Relaxed structures from a DFT study of Cr on Ga's site in GaN (P63mc)

They can include metastable forms and reference structures, such as a clean host or a free molecule. Learned potentials proposed many of the starting structures, and made any amorphous part.

A periodic cell (CrGa69N70, atomic moments summing to 2.6 μB), relaxed in r2SCAN:
140
Lattice="9.5516 5.5146 -5.1844 3.1839 11.0292 5.1844 11.1435 -2.7573 5.1844" pbc="T T T"
N 9.557 7.362 -3.271
N 7.961 4.595 -3.234
N 11.15 4.585 -3.235
Ga 6.368 3.678 -2.592
Ga 9.553 3.676 -2.594
Ga 7.963 6.44 -2.612
Ga 11.144 6.428 -2.611
N 7.961 6.435 -0.655
N 11.139 6.433 -0.654
N 1.636 0.855 -0.643
N 6.363 3.674 -0.64
N 9.549 3.676 -0.643
N 12.737 3.674 -0.639
N 15.922 3.678 -0.634
N 14.323 6.433 -0.635
N 9.55 9.188 -0.649
N 12.732 9.189 -0.636
N 11.143 11.945 -0.635
Ga 3.197 1.825 0.002
Ga 6.373 1.838 0.002
Ga 9.55 1.839 -0.005
Ga 12.736 1.838 -0.001
Ga 4.77 4.592 0.001
Ga 7.955 4.597 -0.01
Ga 11.142 4.596 -0.011
Ga 14.326 4.595 0.001
Ga 17.516 4.606 0.001
Ga 6.366 7.348 -0.01
Ga 9.55 7.352 -0.009
Ga 12.728 7.35 -0.003
Ga 15.913 7.355 0.002
Ga 7.959 10.109 -0.009
Ga 11.138 10.106 -0.001
Ga 14.324 10.107 0.003
Ga 12.736 12.862 0.001
N 9.545 1.845 1.947
N 7.955 4.598 1.943
N 11.142 4.598 1.944
N 6.368 7.348 1.944
N 9.551 7.353 1.946
N 7.961 10.109 1.945
N 4.78 -0.919 1.954
N 3.188 1.837 1.953
N 6.366 1.839 1.955
N 12.734 1.84 1.954
N 15.917 1.838 1.956
N 1.591 4.599 1.955
N 4.771 4.593 1.954
N 14.325 4.596 1.954
N 17.508 4.598 1.951
N 12.732 7.354 1.952
N 15.916 7.355 1.955
N 19.094 7.364 1.953
N 11.143 10.108 1.953
N 14.325 10.109 1.956
N 17.508 10.114 1.955
N 9.553 12.868 1.954
N 12.736 12.866 1.954
N 15.92 12.863 1.955
Ga 4.777 0.918 2.597
Ga 7.959 0.924 2.594
Ga 11.135 0.938 2.594
Ga 14.324 0.918 2.595
Ga 3.18 3.675 2.596
Ga 6.366 3.679 2.592
Ga 9.547 3.684 2.588
Ga 12.732 3.68 2.592
Ga 15.918 3.677 2.593
Ga 4.777 6.432 2.591
Ga 7.96 6.434 2.587
Ga 11.14 6.434 2.591
Ga 14.324 6.435 2.592
Ga 17.509 6.436 2.591
Ga 20.687 6.439 2.578
Ga 6.372 9.184 2.588
Ga 9.55 9.19 2.592
Ga 12.735 9.191 2.597
Ga 15.918 9.193 2.597
Ga 19.103 9.199 2.592
Ga 7.962 11.945 2.592
Ga 11.144 11.947 2.593
Ga 14.327 11.947 2.596
Ga 17.514 11.951 2.594
Ga 15.926 14.702 2.592
N 7.954 0.927 4.546
N 6.364 3.677 4.546
N 9.54 3.702 4.539
N 12.735 3.682 4.545
N 15.914 3.672 4.545
N 4.776 6.428 4.546
N 7.966 6.434 4.54
N 11.146 6.436 4.545
N 14.325 6.432 4.544
N 17.51 6.431 4.542
N 3.19 9.182 4.545
N 6.389 9.162 4.54
N 9.557 9.189 4.546
N 19.105 9.193 4.545
N 7.973 11.943 4.544
N 11.145 11.945 4.545
N 17.514 11.949 4.548
N 9.56 -1.83 4.552
N 14.317 0.912 4.55
N 11.106 0.972 4.553
N 12.74 9.191 4.553
N 15.919 9.19 4.551
N 14.328 11.946 4.55
N 20.701 11.951 4.551
Cr 11.181 -0.906 5.134
Ga 12.727 1.849 5.189
Ga 9.53 1.869 5.187
Ga 7.952 4.605 5.185
Ga 11.14 4.599 5.184
Ga 14.327 4.596 5.186
Ga 6.374 7.338 5.185
Ga 15.918 7.348 5.177
Ga 9.554 7.353 5.187
Ga 12.736 7.352 5.187
Ga 4.797 10.075 5.182
Ga 7.963 10.104 5.184
Ga 11.145 10.11 5.187
Ga 14.33 10.111 5.194
Ga 17.514 10.111 5.182
Ga 20.696 10.111 5.186
Ga 19.105 12.868 5.187
Ga 22.301 12.87 5.184
N 11.145 4.6 7.139
N 14.327 4.594 7.138
N 15.922 7.343 7.128
N 9.555 7.355 7.141
N 12.74 7.354 7.141
N 11.146 10.113 7.141
N 17.515 10.111 7.136
N 14.337 10.113 7.157
Ga 12.735 3.678 7.782
Ga 11.146 6.436 7.783
Ga 14.332 6.43 7.777
Ga 9.554 9.192 7.783
Ga 12.736 9.191 7.778
Ga 15.937 9.173 7.775

A periodic cell (CrGa69N70, charge +2, atomic moments summing to 0.9 μB), relaxed in r2SCAN:
140
Lattice="9.5516 5.5146 -5.1844 3.1839 11.0292 5.1844 11.1435 -2.7573 5.1844" pbc="T T T"
N 9.551 7.353 -3.385
N 7.962 4.596 -3.239
N 11.146 4.595 -3.244
Ga 6.357 3.669 -2.593
Ga 9.554 3.667 -2.588
Ga 7.919 6.41 -2.594
Ga 11.178 6.411 -2.604
N 7.968 6.438 -0.666
N 11.136 6.438 -0.671
N 9.552 9.18 -0.67
N 1.5 0.998 -0.612
N 6.369 3.677 -0.646
N 9.555 3.674 -0.645
N 12.743 3.676 -0.644
N 15.94 3.676 -0.64
N 14.329 6.433 -0.643
N 12.74 9.193 -0.64
N 11.145 11.948 -0.643
Ga 6.366 1.84 -0.005
Ga 9.549 1.834 -0.011
Ga 12.737 1.837 -0.01
Ga 3.216 1.867 0.015
Ga 4.789 4.603 0.002
Ga 7.964 4.591 -0.008
Ga 11.147 4.595 -0.011
Ga 14.33 4.599 -0.001
Ga 17.485 4.626 0.011
Ga 6.367 7.358 -0.007
Ga 9.554 7.353 -0.004
Ga 12.735 7.355 -0.006
Ga 15.91 7.361 -0.001
Ga 7.962 10.113 -0.011
Ga 11.146 10.108 -0.006
Ga 14.335 10.114 0.001
Ga 12.738 12.855 -0.001
N 6.368 1.838 1.946
N 1.595 4.595 1.949
N 4.776 4.596 1.95
N 7.962 4.596 1.942
N 11.144 4.599 1.94
N 17.513 4.598 1.947
N 12.732 7.35 1.943
N 15.92 7.35 1.95
N 6.37 7.354 1.943
N 9.553 7.353 1.94
N 19.103 7.354 1.94
N 7.963 10.11 1.94
N 11.139 10.109 1.943
N 17.515 10.111 1.946
N 12.733 12.87 1.949
N 15.922 12.871 1.947
N 4.782 -0.917 1.952
N 3.185 1.841 1.95
N 9.555 1.836 1.956
N 12.73 1.834 1.958
N 15.917 1.837 1.951
N 14.327 4.592 1.951
N 14.329 10.111 1.953
N 9.548 12.868 1.951
Ga 11.141 0.913 2.54
Ga 4.787 0.916 2.595
Ga 7.956 0.924 2.58
Ga 14.328 0.92 2.584
Ga 3.194 3.683 2.603
Ga 6.37 3.679 2.588
Ga 9.555 3.683 2.578
Ga 12.73 3.68 2.582
Ga 15.908 3.671 2.592
Ga 4.779 6.435 2.588
Ga 7.962 6.435 2.583
Ga 11.142 6.435 2.587
Ga 14.323 6.435 2.587
Ga 17.504 6.441 2.597
Ga 20.693 6.474 2.581
Ga 6.375 9.191 2.578
Ga 9.552 9.189 2.587
Ga 12.733 9.189 2.58
Ga 15.921 9.192 2.584
Ga 19.105 9.206 2.589
Ga 7.959 11.942 2.583
Ga 11.142 11.944 2.586
Ga 14.329 11.95 2.584
Ga 17.514 11.949 2.585
Ga 15.934 14.7 2.589
N 7.964 0.921 4.536
N 14.331 0.92 4.538
N 6.374 3.675 4.539
N 9.568 3.661 4.535
N 12.728 3.66 4.538
N 15.922 3.675 4.539
N 4.779 6.437 4.54
N 7.964 6.435 4.536
N 11.146 6.43 4.543
N 14.324 6.428 4.544
N 17.512 6.437 4.54
N 3.188 9.192 4.536
N 6.363 9.211 4.536
N 9.551 9.192 4.543
N 12.733 9.188 4.539
N 15.923 9.189 4.541
N 19.109 9.197 4.54
N 7.942 11.948 4.539
N 11.138 11.946 4.543
N 14.329 11.95 4.54
N 17.517 11.95 4.544
N 20.706 11.964 4.544
N 9.646 -1.783 4.601
N 11.165 0.8 4.567
Cr 11.145 -0.918 5.165
Ga 9.514 1.853 5.191
Ga 12.776 1.851 5.199
Ga 7.961 4.598 5.179
Ga 11.148 4.6 5.185
Ga 14.329 4.593 5.179
Ga 6.372 7.351 5.179
Ga 9.554 7.353 5.181
Ga 12.734 7.352 5.176
Ga 15.915 7.352 5.174
Ga 4.77 10.069 5.191
Ga 7.966 10.111 5.186
Ga 11.143 10.108 5.176
Ga 14.326 10.109 5.151
Ga 17.512 10.111 5.175
Ga 20.7 10.11 5.184
Ga 22.3 12.829 5.194
Ga 19.103 12.867 5.185
N 11.148 4.599 7.136
N 14.328 4.595 7.131
N 9.554 7.354 7.135
N 12.737 7.36 7.148
N 15.918 7.357 7.141
N 11.151 10.108 7.148
N 14.325 10.109 7.119
N 17.504 10.108 7.144
Ga 12.741 9.194 7.726
Ga 15.911 9.192 7.725
Ga 12.738 3.687 7.779
Ga 11.139 6.436 7.773
Ga 14.329 6.427 7.765
Ga 9.552 9.186 7.773

A periodic cell (CrGa35N36, charge +3), relaxed in HSE06:
72
Lattice="9.5516 0 0 4.7758 8.2719 0 0 0 10.3689" pbc="T T T"
Ga 3.236 1.886 0.025
Ga 6.332 1.883 0.025
Ga 4.784 4.598 0.006
Ga 7.906 4.617 0.028
Ga 11.212 4.614 0.026
Ga 6.362 7.292 0.028
Ga 12.756 7.296 0.025
Ga 9.559 7.356 0.021
N 9.553 1.837 1.72
N 3.187 1.841 1.948
N 6.371 1.843 1.949
N 7.959 4.593 1.949
N 11.151 4.592 1.949
N 6.368 7.348 1.948
N 12.744 7.347 1.949
N 4.779 4.594 1.951
N 9.555 7.351 1.962
Ga 1.665 0.876 2.597
Ga 4.779 0.908 2.611
Ga 7.891 0.875 2.6
Ga 3.197 3.681 2.616
Ga 6.361 3.682 2.617
Ga 9.554 3.756 2.599
Ga 4.78 6.42 2.617
Ga 7.972 6.438 2.613
Ga 11.139 6.438 2.611
N 1.595 0.924 4.519
N 7.971 0.924 4.521
N 9.559 3.674 4.521
N 4.784 0.923 4.551
N 3.191 3.679 4.554
N 6.377 3.68 4.555
N 4.785 6.438 4.556
N 7.967 6.437 4.554
N 11.153 6.436 4.552
Ga 9.558 1.84 5.142
Ga 3.196 1.846 5.18
Ga 6.37 1.847 5.182
Ga 4.784 4.598 5.188
Ga 7.961 4.601 5.184
Ga 11.158 4.6 5.181
Ga 6.374 7.349 5.183
Ga 12.746 7.348 5.182
Ga 9.56 7.356 5.191
N 9.553 1.835 7.105
N 4.779 4.594 7.139
N 9.555 7.351 7.144
N 3.18 1.833 7.152
N 6.376 1.834 7.154
N 7.971 4.59 7.157
N 11.14 4.59 7.153
N 6.372 7.36 7.156
N 12.739 7.358 7.154
Ga 1.586 0.926 7.693
Ga 7.969 0.922 7.696
Ga 9.557 3.663 7.692
Ga 4.779 0.91 7.763
Ga 3.194 3.679 7.76
Ga 6.365 3.679 7.762
Ga 4.78 6.425 7.762
Ga 7.971 6.437 7.766
Ga 11.139 6.437 7.764
N 4.782 0.919 9.731
N 3.19 3.678 9.72
N 6.378 3.678 9.722
N 4.785 6.439 9.723
N 7.971 6.438 9.732
N 11.148 6.435 9.731
N 1.445 1.027 9.794
N 8.106 1.006 9.794
N 9.571 3.49 9.793
Cr 9.552 1.836 10.36

A periodic cell (CrGa35N36, charge +2, net moment 1 μB), relaxed in HSE06:
72
Lattice="9.5516 0 0 4.7758 8.2719 0 0 0 10.3689" pbc="T T T"
Ga 3.216 1.874 0.024
Ga 6.347 1.874 0.019
Ga 4.787 4.6 0.005
Ga 7.931 4.611 0.016
Ga 11.191 4.603 0.024
Ga 6.368 7.317 0.015
Ga 12.756 7.314 0.018
Ga 9.562 7.357 0.018
N 9.552 1.835 1.783
N 7.959 4.596 1.945
N 6.371 7.347 1.944
N 3.187 1.841 1.957
N 6.369 1.842 1.952
N 4.779 4.595 1.953
N 11.15 4.592 1.956
N 12.742 7.346 1.95
N 9.557 7.353 1.962
Ga 1.628 0.892 2.581
Ga 4.777 0.914 2.609
Ga 7.915 0.889 2.591
Ga 3.194 3.679 2.612
Ga 6.365 3.681 2.609
Ga 9.549 3.716 2.581
Ga 4.781 6.425 2.608
Ga 7.969 6.436 2.604
Ga 11.142 6.433 2.608
N 1.593 0.924 4.518
N 7.971 0.923 4.523
N 9.558 3.673 4.519
N 7.969 6.437 4.55
N 4.784 0.923 4.555
N 3.191 3.679 4.555
N 6.377 3.68 4.553
N 4.785 6.437 4.552
N 11.152 6.436 4.554
Ga 3.19 1.843 5.181
Ga 6.374 1.845 5.183
Ga 9.558 1.841 5.153
Ga 4.783 4.598 5.187
Ga 7.966 4.599 5.181
Ga 11.152 4.597 5.181
Ga 6.375 7.354 5.179
Ga 9.56 7.356 5.191
Ga 12.745 7.351 5.182
N 3.179 1.833 7.149
N 9.55 1.833 7.113
N 4.778 4.593 7.139
N 7.968 4.591 7.148
N 11.14 4.589 7.148
N 6.371 7.356 7.146
N 9.556 7.352 7.145
N 6.375 1.834 7.153
N 12.738 7.356 7.151
Ga 1.585 0.921 7.724
Ga 7.967 0.919 7.726
Ga 9.553 3.663 7.724
Ga 4.776 0.914 7.77
Ga 3.19 3.677 7.768
Ga 6.367 3.679 7.767
Ga 4.781 6.427 7.766
Ga 7.968 6.435 7.765
Ga 11.141 6.432 7.77
N 4.781 0.922 9.735
N 3.195 3.681 9.727
N 6.381 3.683 9.725
N 4.789 6.439 9.725
N 7.973 6.439 9.728
N 11.15 6.434 9.735
N 1.498 1.015 9.76
N 8.059 0.977 9.797
N 9.587 3.543 9.757
Cr 9.553 1.836 10.352

A periodic cell (CrGa35N36, charge +1, net moment 2 μB), relaxed in HSE06:
72
Lattice="9.5516 0 0 4.7758 8.2719 0 0 0 10.3689" pbc="T T T"
Ga 3.197 1.849 0.018
Ga 6.354 1.848 0.019
Ga 4.78 4.588 0.008
Ga 7.944 4.593 0.015
Ga 11.166 4.587 0.016
Ga 6.366 7.325 0.016
Ga 9.553 7.345 0.015
Ga 12.743 7.322 0.018
N 9.549 1.827 1.865
N 3.183 1.828 1.96
N 6.364 1.828 1.961
N 4.774 4.584 1.959
N 7.955 4.585 1.957
N 11.145 4.583 1.957
N 6.366 7.338 1.958
N 9.55 7.341 1.963
N 12.735 7.337 1.959
Ga 1.604 0.899 2.587
Ga 4.774 0.905 2.605
Ga 7.943 0.898 2.589
Ga 3.186 3.667 2.607
Ga 6.363 3.668 2.607
Ga 9.55 3.682 2.587
Ga 4.775 6.418 2.607
Ga 7.96 6.423 2.605
Ga 11.139 6.422 2.605
N 1.591 0.913 4.536
N 7.966 0.913 4.537
N 9.554 3.664 4.535
N 4.779 0.911 4.556
N 3.187 3.669 4.555
N 6.372 3.669 4.556
N 4.78 6.426 4.556
N 7.963 6.426 4.555
N 11.147 6.426 4.555
Ga 3.186 1.832 5.186
Ga 6.37 1.832 5.187
Ga 9.554 1.83 5.175
Ga 4.779 4.587 5.192
Ga 7.963 4.587 5.187
Ga 11.147 4.586 5.186
Ga 6.37 7.345 5.187
Ga 9.555 7.345 5.193
Ga 12.739 7.344 5.186
N 3.178 1.825 7.148
N 6.369 1.825 7.15
N 9.548 1.825 7.134
N 4.774 4.585 7.145
N 7.962 4.582 7.15
N 11.138 4.582 7.147
N 6.367 7.346 7.15
N 9.55 7.342 7.147
N 12.734 7.344 7.148
Ga 1.588 0.911 7.759
Ga 4.773 0.906 7.777
Ga 7.959 0.908 7.756
Ga 3.184 3.667 7.777
Ga 6.365 3.667 7.778
Ga 9.551 3.661 7.759
Ga 4.775 6.421 7.778
Ga 7.961 6.424 7.778
Ga 11.139 6.423 7.776
N 4.777 0.912 9.738
N 3.189 3.67 9.733
N 6.372 3.669 9.734
N 4.78 6.427 9.736
N 7.964 6.426 9.736
N 11.145 6.424 9.737
N 1.539 0.949 9.759
N 8.011 0.94 9.76
N 9.558 3.602 9.757
Cr 9.546 1.825 10.35

A periodic cell (CrGa35N36, net moment 3 μB), relaxed in HSE06:
72
Lattice="9.5516 0 0 4.7758 8.2719 0 0 0 10.3689" pbc="T T T"
Ga 3.191 1.816 0.006
Ga 6.381 1.836 0.006
Ga 4.765 4.579 0.004
Ga 7.944 4.603 0.016
Ga 11.139 4.601 0.011
Ga 6.373 7.321 0.011
Ga 9.552 7.343 0.003
Ga 12.748 7.347 0.006
N 9.559 1.838 1.927
N 3.185 1.824 1.959
N 6.369 1.828 1.959
N 4.769 4.58 1.958
N 7.95 4.59 1.967
N 11.142 4.589 1.963
N 6.366 7.334 1.963
N 9.55 7.343 1.958
N 12.736 7.343 1.959
Ga 1.589 0.904 2.587
Ga 4.778 0.908 2.598
Ga 7.968 0.914 2.583
Ga 3.179 3.663 2.599
Ga 6.362 3.665 2.6
Ga 9.546 3.669 2.591
Ga 4.773 6.419 2.597
Ga 7.96 6.425 2.603
Ga 11.143 6.427 2.598
N 1.592 0.911 4.547
N 7.969 0.915 4.545
N 4.777 6.422 4.549
N 4.781 0.911 4.552
N 3.184 3.667 4.552
N 6.368 3.669 4.552
N 9.553 3.669 4.551
N 7.965 6.427 4.554
N 11.147 6.428 4.552
Ga 3.186 1.828 5.186
Ga 6.373 1.831 5.186
Ga 9.558 1.833 5.196
Ga 4.775 4.586 5.191
Ga 7.959 4.588 5.188
Ga 11.145 4.589 5.189
Ga 6.368 7.342 5.184
Ga 9.555 7.346 5.192
Ga 12.74 7.347 5.184
N 3.183 1.823 7.141
N 6.366 1.826 7.141
N 4.767 4.579 7.144
N 7.95 4.585 7.141
N 11.139 4.585 7.145
N 6.363 7.332 7.135
N 9.549 7.341 7.145
N 12.734 7.341 7.139
N 9.556 1.83 7.161
Ga 1.602 0.89 7.782
Ga 4.776 0.907 7.784
Ga 7.955 0.904 7.776
Ga 3.176 3.66 7.783
Ga 6.362 3.665 7.783
Ga 9.542 3.682 7.787
Ga 4.773 6.418 7.78
Ga 7.957 6.422 7.787
Ga 11.142 6.425 7.783
N 1.624 0.853 9.735
N 4.79 0.913 9.738
N 7.972 0.912 9.736
N 3.17 3.658 9.738
N 6.363 3.671 9.737
N 9.523 3.726 9.744
N 4.778 6.414 9.734
N 7.963 6.425 9.736
N 11.153 6.434 9.736
Cr 9.576 1.843 10.331

A periodic cell (CrGa35N36, charge -1, net moment 4 μB), relaxed in HSE06:
72
Lattice="9.5516 0 0 4.7758 8.2719 0 0 0 10.3689" pbc="T T T"
Cr 9.553 1.829 0.013
Ga 7.958 4.602 0.001
Ga 6.373 7.346 0.003
N 6.387 1.839 1.944
N 9.56 7.354 1.948
N 12.749 7.365 1.944
N 3.204 1.837 1.958
N 4.779 4.595 1.952
N 7.965 4.602 1.963
N 11.155 4.609 1.958
N 6.378 7.35 1.964
N 9.603 1.865 2.077
Ga 1.61 0.922 2.609
Ga 4.795 0.922 2.58
Ga 8 0.939 2.582
Ga 3.186 3.674 2.587
Ga 6.377 3.676 2.582
Ga 9.566 3.686 2.608
Ga 4.782 6.437 2.583
Ga 7.968 6.436 2.593
Ga 11.158 6.444 2.58
N 4.789 0.922 4.537
N 7.969 0.923 4.547
N 3.192 3.679 4.545
N 6.375 3.684 4.537
N 4.787 6.435 4.538
N 7.974 6.44 4.547
N 11.154 6.441 4.538
N 1.62 0.914 4.569
N 9.562 3.7 4.568
Ga 3.2 1.841 5.191
Ga 6.377 1.845 5.173
Ga 9.57 1.847 5.174
Ga 4.782 4.598 5.182
Ga 7.966 4.603 5.188
Ga 11.154 4.606 5.192
Ga 6.379 7.352 5.189
Ga 9.564 7.358 5.186
Ga 12.746 7.357 5.173
N 3.186 1.835 7.138
N 6.354 1.844 7.115
N 9.555 1.837 7.126
N 4.77 4.589 7.135
N 7.947 4.596 7.131
N 11.144 4.594 7.138
N 6.365 7.336 7.132
N 9.552 7.35 7.139
N 12.736 7.333 7.115
Ga 7.95 0.91 7.744
Ga 1.591 0.905 7.792
Ga 4.776 0.919 7.785
Ga 3.177 3.669 7.784
Ga 6.365 3.673 7.777
Ga 9.541 3.677 7.793
Ga 4.774 6.429 7.778
Ga 7.957 6.429 7.791
Ga 11.146 6.429 7.785
N 7.889 0.876 9.639
N 1.666 0.841 9.71
N 4.779 0.924 9.733
N 3.175 3.669 9.735
N 6.359 3.679 9.729
N 9.523 3.777 9.709
N 4.775 6.422 9.729
N 7.962 6.433 9.736
N 11.151 6.431 9.733
Ga 6.389 1.829 10.345
Ga 12.74 7.373 10.346
Ga 3.17 1.818 10.366
Ga 4.766 4.588 10.364
Ga 11.12 4.591 10.366
Ga 9.556 7.352 10.356

A periodic cell (CrGa35N36, charge -2, net moment 5 μB), relaxed in HSE06:
72
Lattice="9.5516 0 0 4.7758 8.2719 0 0 0 10.3689" pbc="T T T"
Cr 9.659 1.825 0.124
N 9.553 7.351 1.947
N 3.19 1.833 1.962
N 6.361 1.835 1.955
N 4.775 4.596 1.952
N 7.959 4.601 1.956
N 11.143 4.604 1.964
N 12.73 7.35 1.959
N 6.372 7.35 1.959
N 9.529 1.842 2.193
Ga 1.576 0.928 2.59
Ga 4.776 0.917 2.579
Ga 7.954 0.918 2.608
Ga 3.175 3.672 2.574
Ga 6.375 3.671 2.575
Ga 9.55 3.674 2.603
Ga 4.774 6.443 2.575
Ga 7.96 6.434 2.576
Ga 11.144 6.434 2.581
N 4.784 0.916 4.538
N 3.193 3.683 4.533
N 6.371 3.679 4.534
N 4.779 6.434 4.534
N 7.972 6.438 4.535
N 11.146 6.44 4.542
N 1.616 0.913 4.563
N 7.942 0.909 4.575
N 9.558 3.705 4.572
Ga 3.197 1.842 5.175
Ga 6.367 1.841 5.189
Ga 9.555 1.843 5.156
Ga 4.783 4.599 5.178
Ga 7.961 4.604 5.184
Ga 11.153 4.605 5.185
Ga 6.377 7.35 5.173
Ga 9.558 7.356 5.191
Ga 12.737 7.351 5.188
N 3.204 1.848 7.11
N 6.36 1.844 7.127
N 9.554 1.836 7.103
N 4.78 4.594 7.128
N 7.948 4.599 7.121
N 11.16 4.6 7.123
N 6.369 7.329 7.108
N 12.739 7.338 7.127
N 9.554 7.351 7.144
Ga 1.602 0.912 7.752
Ga 4.777 0.925 7.8
Ga 7.965 0.919 7.79
Ga 3.186 3.674 7.778
Ga 6.373 3.674 7.782
Ga 9.553 3.675 7.78
Ga 4.779 6.434 7.779
Ga 7.956 6.429 7.798
Ga 11.152 6.428 7.804
N 1.744 0.831 9.617
N 4.782 0.935 9.744
N 7.879 0.873 9.675
N 3.203 3.685 9.723
N 6.37 3.681 9.729
N 9.552 3.807 9.656
N 4.782 6.427 9.725
N 7.958 6.431 9.74
N 11.161 6.428 9.747
Ga 9.558 7.354 10.349
Ga 3.151 1.834 10.359
Ga 6.405 1.827 10.356
Ga 4.784 4.598 10.36
Ga 7.99 4.58 10.355
Ga 11.124 4.565 10.361
Ga 6.365 7.386 10.356
Ga 12.752 7.392 10.359

A periodic cell (CrGa35N36, charge +3), relaxed in DD-RSH-CAM:
72
Lattice="9.5516 0 0 4.7758 8.2719 0 0 0 10.3689" pbc="T T T"
Ga 3.233 1.888 0.027
Ga 6.333 1.885 0.026
Ga 4.784 4.598 0.005
Ga 7.905 4.615 0.029
Ga 11.213 4.611 0.028
Ga 6.36 7.292 0.028
Ga 12.759 7.295 0.027
Ga 9.559 7.356 0.022
N 9.553 1.837 1.705
N 3.188 1.842 1.95
N 7.958 4.594 1.95
N 6.368 7.347 1.949
N 12.744 7.346 1.95
N 6.37 1.844 1.95
N 4.779 4.594 1.951
N 11.152 4.592 1.95
N 9.555 7.351 1.964
Ga 1.666 0.876 2.593
Ga 4.78 0.909 2.611
Ga 7.89 0.875 2.596
Ga 3.197 3.681 2.616
Ga 6.361 3.682 2.616
Ga 9.554 3.758 2.594
Ga 4.78 6.42 2.617
Ga 7.972 6.438 2.613
Ga 11.139 6.437 2.612
N 1.595 0.924 4.516
N 7.971 0.924 4.519
N 9.559 3.674 4.518
N 4.784 0.923 4.553
N 3.191 3.679 4.555
N 6.378 3.68 4.556
N 4.786 6.438 4.556
N 7.968 6.437 4.555
N 11.153 6.436 4.554
Ga 9.558 1.84 5.138
Ga 3.196 1.846 5.179
Ga 6.37 1.847 5.181
Ga 4.784 4.598 5.188
Ga 7.961 4.601 5.183
Ga 11.158 4.6 5.18
Ga 6.374 7.349 5.182
Ga 12.746 7.348 5.181
Ga 9.56 7.356 5.192
N 9.552 1.835 7.101
N 4.779 4.594 7.139
N 9.555 7.351 7.146
N 3.179 1.833 7.153
N 6.377 1.834 7.155
N 7.971 4.59 7.158
N 11.139 4.589 7.154
N 6.371 7.36 7.157
N 12.739 7.358 7.155
Ga 1.584 0.927 7.691
Ga 7.971 0.923 7.694
Ga 9.556 3.66 7.69
Ga 4.779 0.91 7.763
Ga 3.193 3.679 7.76
Ga 6.365 3.679 7.762
Ga 4.78 6.425 7.762
Ga 7.971 6.437 7.766
Ga 11.14 6.436 7.764
N 4.782 0.92 9.733
N 3.191 3.679 9.72
N 6.378 3.679 9.722
N 4.785 6.439 9.723
N 7.97 6.437 9.734
N 11.148 6.435 9.733
N 1.431 1.034 9.797
N 8.12 1.013 9.797
N 9.57 3.475 9.797
Cr 9.553 1.836 10.361

A periodic cell (CrGa35N36, charge +2, net moment 1 μB), relaxed in DD-RSH-CAM:
72
Lattice="9.5516 0 0 4.7758 8.2719 0 0 0 10.3689" pbc="T T T"
Ga 3.214 1.874 0.024
Ga 6.349 1.874 0.019
Ga 4.786 4.6 0.004
Ga 7.93 4.609 0.016
Ga 11.19 4.602 0.023
Ga 6.366 7.317 0.015
Ga 12.756 7.315 0.018
Ga 9.562 7.357 0.018
N 9.553 1.836 1.779
N 7.958 4.596 1.946
N 6.371 7.346 1.945
N 3.187 1.841 1.957
N 6.368 1.843 1.953
N 4.779 4.594 1.953
N 11.15 4.592 1.956
N 12.742 7.345 1.952
N 9.556 7.352 1.963
Ga 1.629 0.892 2.579
Ga 4.777 0.914 2.608
Ga 7.915 0.89 2.589
Ga 3.194 3.679 2.611
Ga 6.365 3.681 2.609
Ga 9.549 3.716 2.579
Ga 4.781 6.424 2.608
Ga 7.969 6.436 2.604
Ga 11.142 6.433 2.608
N 1.593 0.924 4.517
N 7.971 0.923 4.523
N 9.558 3.673 4.518
N 4.784 0.923 4.555
N 3.191 3.679 4.555
N 6.378 3.68 4.554
N 4.785 6.437 4.553
N 7.969 6.437 4.551
N 11.152 6.436 4.554
Ga 3.19 1.843 5.18
Ga 6.374 1.845 5.183
Ga 9.558 1.84 5.152
Ga 4.783 4.598 5.187
Ga 7.966 4.599 5.18
Ga 11.152 4.596 5.18
Ga 6.375 7.354 5.179
Ga 9.56 7.356 5.191
Ga 12.745 7.352 5.182
N 3.179 1.833 7.149
N 9.55 1.833 7.112
N 4.778 4.593 7.14
N 7.968 4.591 7.149
N 11.14 4.589 7.148
N 6.371 7.357 7.147
N 9.556 7.352 7.146
N 6.376 1.833 7.154
N 12.738 7.356 7.152
Ga 1.584 0.922 7.723
Ga 7.968 0.92 7.724
Ga 9.553 3.662 7.723
Ga 4.776 0.914 7.77
Ga 3.19 3.677 7.768
Ga 6.367 3.679 7.767
Ga 4.781 6.427 7.766
Ga 7.968 6.435 7.765
Ga 11.142 6.432 7.77
N 4.782 0.922 9.736
N 3.195 3.681 9.727
N 6.38 3.683 9.726
N 4.788 6.439 9.726
N 7.972 6.439 9.73
N 11.15 6.434 9.736
N 1.493 1.018 9.76
N 8.065 0.981 9.799
N 9.587 3.538 9.758
Cr 9.554 1.837 10.353
